Relaxed structures: HfSi2O6

The amount of Sn in HfSi2O6 was varied, by putting it in place of one Si atom in cells of 36 and 18 atoms. In each cell the atoms and the lattice relaxed.

Sn substituting for Si in HfSi2O6 (C2/c), 12.5% Sn, relaxed in HSE06:
36
Lattice="-3.2186 -4.6517 -5.1851 -3.1354 4.5552 -5.1503 6.7309 -4.5614 -5.2014" pbc="T T T"
Hf -0.015 -3.586 -14.209
O 0.443 -3.993 -12.2
Si 1.989 -3.891 -11.623
O 2.557 -2.389 -11.416
O 1.993 -4.637 -10.183
O -2.872 -0.01 -10.158
O -0.493 -5.334 -9.657
O -5.346 -0.626 -9.63
O -0.358 -2.615 -9.406
Sn 0.105 -0.799 -9.156
Si 1.061 -5.402 -9.089
Hf -1.921 -3.707 -9.051
O 1.593 -6.914 -8.957
Si -3.803 -0.752 -9.03
O -3.255 -2.262 -8.88
O 1.906 -0.552 -8.436
O 4.221 -4.476 -7.984
O -0.994 -0.043 -7.789
O 1.087 -4.74 -7.617
O -3.833 -0.04 -7.575
O -1.349 -4.082 -7.052
O 3.875 -2.178 -6.738
Si 4.28 -3.72 -6.565
Si 0.22 -3.926 -6.512
O 0.804 -2.415 -6.464
Hf 2.271 -1.066 -6.476
O -1.208 2.232 -6.521
Si -0.767 0.692 -6.386
O 5.766 -3.991 -5.879
O 0.789 0.486 -5.86
O 3.143 -4.367 -5.623
O -1.678 -0.014 -5.255
O -2.156 -2.254 -3.976
Si -1.625 -0.753 -3.832
O -0.076 -0.649 -3.24
Hf 0.43 -1.07 -1.237

Sn substituting for Si in HfSi2O6 (C2/c), 12.5% Sn, relaxed in PBEsol:
36
Lattice="-3.2073 -4.6497 -5.1829 -3.1254 4.5526 -5.1469 6.7159 -4.5607 -5.2036" pbc="T T T"
Hf -0.006 -3.598 -14.206
O 0.433 -3.988 -12.192
Si 1.988 -3.884 -11.616
O 2.551 -2.37 -11.414
O 2.013 -4.634 -10.17
O -2.837 -0.004 -10.144
O -0.498 -5.339 -9.653
O -5.33 -0.63 -9.625
O -0.326 -2.644 -9.418
Sn 0.102 -0.806 -9.157
Si 1.065 -5.41 -9.088
Hf -1.907 -3.717 -9.052
O 1.586 -6.936 -8.964
Si -3.781 -0.753 -9.022
O -3.234 -2.274 -8.877
O 1.917 -0.563 -8.441
O 4.186 -4.475 -7.98
O -1.026 -0.056 -7.793
O 1.111 -4.759 -7.604
O -3.805 -0.041 -7.56
O -1.346 -4.082 -7.052
O 3.885 -2.151 -6.742
Si 4.268 -3.708 -6.558
Si 0.232 -3.927 -6.513
O 0.807 -2.404 -6.477
Hf 2.268 -1.058 -6.478
O -1.196 2.244 -6.528
Si -0.769 0.69 -6.388
O 5.761 -3.991 -5.878
O 0.795 0.481 -5.864
O 3.099 -4.328 -5.616
O -1.699 -0.008 -5.256
O -2.144 -2.267 -3.971
Si -1.628 -0.75 -3.826
O -0.07 -0.645 -3.239
Hf 0.432 -1.058 -1.24

Sn substituting for Si in HfSi2O6 (C2/c), 12.5% Sn, relaxed in r2SCAN:
36
Lattice="-3.2 -4.6491 -5.1639 -3.1166 4.5523 -5.1293 6.7079 -4.5583 -5.1906" pbc="T T T"
Hf 0.002 -3.592 -14.16
O 0.449 -3.981 -12.147
Si 1.994 -3.884 -11.565
O 2.548 -2.375 -11.357
O 2.008 -4.644 -10.132
O -2.828 -0.02 -10.102
O -0.483 -5.343 -9.615
O -5.309 -0.635 -9.582
O -0.331 -2.632 -9.404
Sn 0.102 -0.801 -9.15
Si 1.07 -5.409 -9.044
Hf -1.901 -3.713 -9.019
Si -3.769 -0.755 -8.975
O 1.586 -6.928 -8.913
O -3.234 -2.271 -8.825
O 1.909 -0.565 -8.424
O 4.189 -4.488 -7.964
O -1.003 -0.065 -7.77
O 1.105 -4.744 -7.574
O -3.797 -0.031 -7.526
O -1.334 -4.077 -7.017
O 3.888 -2.152 -6.753
Si 4.267 -3.7 -6.562
Si 0.235 -3.926 -6.475
Hf 2.268 -1.062 -6.461
O -1.188 2.238 -6.524
O 0.803 -2.409 -6.433
Si -0.764 0.692 -6.379
O 5.75 -3.98 -5.875
O 0.792 0.488 -5.852
O 3.112 -4.304 -5.606
O -1.686 0.005 -5.244
O -2.137 -2.261 -3.981
Si -1.625 -0.752 -3.829
O -0.076 -0.652 -3.237
Hf 0.43 -1.065 -1.233

Sn substituting for Si in HfSi2O6 (C2/c), 25% Sn, relaxed in HSE06:
18
Lattice="-1.7936 0.0043 5.2238 4.8943 -4.5721 -0.0373 5.0697 4.7624 0.0327" pbc="T T T"
O 3.471 0.092 0.167
O 0.991 -0.636 0.695
O 6.016 -2.477 0.923
Hf 4.459 -3.605 1.305
Si 2.54 -0.672 1.285
Sn 6.424 -0.668 1.268
O 3.123 -2.169 1.428
O 8.235 -0.414 1.991
O 5.377 0.13 2.64
O 2.516 0.007 2.755
O 0.092 0.653 3.359
O 5.336 2.559 3.703
Si 1.655 0.784 3.903
Si 5.64 1.001 3.957
O 2.26 2.296 3.999
Hf 3.729 3.661 3.986
O 7.142 0.658 4.572
O 4.528 0.552 5.037

Sn substituting for Si in HfSi2O6 (C2/c), 25% Sn, relaxed in PBEsol:
18
Lattice="-1.8095 0.0318 5.2155 4.9039 -4.5845 -0.0731 5.0625 4.7572 0.04" pbc="T T T"
O 3.489 0.059 0.194
O 0.951 -0.613 0.738
O 6.012 -2.495 1.048
Sn 6.427 -0.65 1.185
Hf 4.438 -3.618 1.312
Si 2.515 -0.688 1.297
O 3.085 -2.202 1.456
O 8.239 -0.454 1.969
O 5.54 0.635 2.299
O 2.515 0.002 2.77
O 0.056 0.642 3.396
Si 1.638 0.782 3.913
Si 5.656 1.027 3.861
O 2.23 2.309 4.038
O 5.266 2.588 3.951
Hf 3.662 3.701 4.03
O 7.138 0.688 4.548
O 4.553 0.128 4.639

Sn substituting for Si in HfSi2O6 (C2/c), 25% Sn, relaxed in r2SCAN:
18
Lattice="-1.7907 0.0005 5.195 4.8666 -4.5746 -0.0406 5.039 4.7631 0.0214" pbc="T T T"
O 3.479 0.078 0.188
O 0.99 -0.65 0.698
O 5.996 -2.498 0.875
Sn 6.353 -0.669 1.215
Hf 4.434 -3.62 1.294
Si 2.533 -0.682 1.298
O 3.107 -2.182 1.441
O 8.174 -0.426 1.947
O 5.31 0.088 2.624
O 2.511 0.005 2.762
O 0.082 0.65 3.354
O 5.316 2.57 3.617
Si 1.643 0.783 3.902
Si 5.598 1.01 3.904
Hf 3.7 3.657 3.945
O 2.228 2.302 3.993
O 7.099 0.662 4.517
O 4.481 0.623 5.008
